Relaxed structures: SnGeSeTe

A uniaxial stress strained SnGeSeTe along [001]. Positive strain is tensile. Indices refer to the conventional cell of the ordered crystal (Pmn21). The atoms and the rest of the lattice relaxed, so that the only stress is the imposed one.

SnGeSeTe (Pmn21), relaxed in optB88-vdW (CP2K):
{"group": "Pmn2_1", "cell": {"a": 4.261, "b": 12.157, "c": 4.661}, "sites": [["Ge", "2a", 0, 0.1184, 0.4007], ["Se", "2a", 0, 0.3946, 0.0075], ["Sn", "2a", 0, 0.6219, 0.096], ["Te", "2a", 0, 0.8902, 0.4957]]}

SnGeSeTe (Pmn21), -1% uniaxial strain along [001], relaxed in rev-vdW-DF2 (VASP):
{"group": "Pmn2_1", "cell": {"a": 4.221, "b": 11.852, "c": 4.426}, "sites": [["Ge", "2a", 0, 0.1181, 0.4207], ["Se", "2a", 0, 0.3932, 0.0078], ["Sn", "2a", 0, 0.6247, 0.0721], ["Te", "2a", 0, 0.8867, 0.4994]]}

SnGeSeTe (Pmn21), -1% uniaxial strain along [001], relaxed in optB88-vdW (CP2K):
{"group": "Pmn2_1", "cell": {"a": 4.28, "b": 12.189, "c": 4.614}, "sites": [["Ge", "2a", 0, 0.117, 0.4038], ["Se", "2a", 0, 0.3943, 0.0087], ["Sn", "2a", 0, 0.6211, 0.0924], ["Te", "2a", 0, 0.8893, 0.4952]]}

SnGeSeTe (Pmn21), +1% uniaxial strain along [001], relaxed in rev-vdW-DF2 (VASP):
{"group": "Pmn2_1", "cell": {"a": 4.186, "b": 11.79, "c": 4.516}, "sites": [["Ge", "2a", 0, 0.1216, 0.4131], ["Se", "2a", 0, 0.394, 0.0056], ["Sn", "2a", 0, 0.6264, 0.0817], ["Te", "2a", 0, 0.8889, 0.4996]]}

SnGeSeTe (Pmn21), +1% uniaxial strain along [001], relaxed in optB88-vdW (CP2K):
{"group": "Pmn2_1", "cell": {"a": 4.243, "b": 12.127, "c": 4.707}, "sites": [["Ge", "2a", 0, 0.1195, 0.3991], ["Se", "2a", 0, 0.395, 0.005], ["Sn", "2a", 0, 0.6226, 0.0984], ["Te", "2a", 0, 0.8909, 0.4975]]}

SnGeSeTe (Pmn21), +2% uniaxial strain along [001], relaxed in rev-vdW-DF2 (VASP):
{"group": "Pmn2_1", "cell": {"a": 4.169, "b": 11.763, "c": 4.561}, "sites": [["Ge", "2a", 0, 0.1228, 0.4107], ["Se", "2a", 0, 0.3944, 0.0038], ["Sn", "2a", 0, 0.6272, 0.0851], ["Te", "2a", 0, 0.8897, 0.5005]]}

SnGeSeTe (Pmn21), +2% uniaxial strain along [001], relaxed in optB88-vdW (CP2K):
{"group": "Pmn2_1", "cell": {"a": 4.225, "b": 12.099, "c": 4.753}, "sites": [["Ge", "2a", 0, 0.1208, 0.396], ["Se", "2a", 0, 0.3951, 0.0045], ["Sn", "2a", 0, 0.6231, 0.1018], ["Te", "2a", 0, 0.8917, 0.4978]]}

SnGeSeTe (Pmn21), +2% uniaxial strain along [001], other dimensions held, relaxed in rev-vdW-DF2 (VASP):
{"group": "Pmn2_1", "cell": {"a": 4.202, "b": 11.824, "c": 4.561}, "sites": [["Ge", "2a", 0, 0.1215, 0.4098], ["Se", "2a", 0, 0.3943, 0.0035], ["Sn", "2a", 0, 0.6259, 0.086], ["Te", "2a", 0, 0.8896, 0.5006]]}

SnGeSeTe (Pmn21), +2% uniaxial strain along [001], other dimensions held, relaxed in optB88-vdW (CP2K):
{"group": "Pmn2_1", "cell": {"a": 4.26, "b": 12.158, "c": 4.753}, "sites": [["Ge", "2a", 0, 0.1195, 0.3952], ["Se", "2a", 0, 0.3952, 0.0044], ["Sn", "2a", 0, 0.622, 0.1026], ["Te", "2a", 0, 0.8916, 0.4977]]}
